Computed properties of MoPt2Au (P4/mmm)

This crystal was built from MoPt2Cu (P4/mmm) by replacing Cu by Au.

Method
Structure relaxed by r2SCAN in our DFT code. Relaxed separately: the hybrid HSE06 (our DFT code), PBEsol (our DFT code) and the machine-learned potential SevenNet-l3i5.

Computing times, on virtual CPUs of a shared AMD EPYC server
Method | k-points | One run
r2SCAN (our DFT code) | 13×13×5 | 28 s on 1 CPU
r2SCAN (VASP) | 13×13×5 | not given
PBEsol (our DFT code) | 13×13×5 | 20 s on 1 CPU
TPSS (VASP) | 13×13×5 | not given
OFR2 (VASP) | 13×13×5 | not given
HSE06 (our DFT code) | 11×11×4 | 30 s on 4 CPUs
HSE12s (our DFT code) | 11×11×4 | 34 s on 4 CPUs
RPA@PBEsol (VASP) | n/a | not given
SevenNet-l3i5 | n/a | under 1 s on 1 CPU
One run is the wall time to compute the 4-atom cell from scratch, at fixed geometry with those k-points, plus any analysis of its bands, orbitals and charges, which differs between methods. The RPA's time for a cell covers about twenty starts of its program, on the primitive cell and several k-meshes, which count as one run.

HSE06 tends to make a metal's bands too wide and its moments too large, so a GGA is often nearer to measurement. The density of states is a broadened average over interpolated bands, and can be 20% or more from the value at the Fermi level itself.

Properties
Formation energy (eV/atom): r2SCAN gives −0.238, HSE06 gives −0.248, PBEsol gives −0.247, SevenNet-l3i5 gives −0.169
Volume per atom (Å³): r2SCAN gives 15.80, HSE06 gives 15.66, PBEsol gives 15.47, SevenNet-l3i5 gives 16.24
Bulk modulus (GPa): HSE06 gives 230, PBEsol gives 247, SevenNet-l3i5 gives 158
Density of states at E_F (states/eV per atom): r2SCAN gives 0.62, HSE06 gives 0.44, PBEsol gives 0.64
Shear modulus (GPa): HSE06 gives 81, PBEsol gives 87, SevenNet-l3i5 gives 50
Debye temperature from elasticity (K): HSE06 gives 283, PBEsol gives 292, SevenNet-l3i5 gives 223
Highest phonon at Γ (cm⁻¹): r2SCAN gives 228, HSE06 gives 231, PBEsol gives 233, SevenNet-l3i5 gives 268

It has no band gap in r2SCAN, and the states at the Fermi level are mainly Mo d and Pt d. It has none in HSE06 or HSE12s either.

Stability
At 0 K, r2SCAN finds no imaginary vibration at the zone centre, though SevenNet-l3i5 finds it unstable, with imaginary vibration in a supercell of 64 atoms (down to 36i cm⁻¹). The RPA's numerical error is about 5 meV per atom in a crystal with a clear gap and 15 in one without (40 in a magnetic metal), or at times three times that, so it doesn't resolve smaller differences. In RPA@PBEsol (VASP), at the r2SCAN geometry and so with some strain energy, this crystal's formation energy from the elements is −0.228 eV/atom.

Structure
Tetragonal, P4/mmm (No. 123), with a = 2.800 Å, c = 8.058 Å
Au 1b (0, 0, 1/2)
Mo 1a (0, 0, 0)
Pt 2h (1/2, 1/2, 0.232)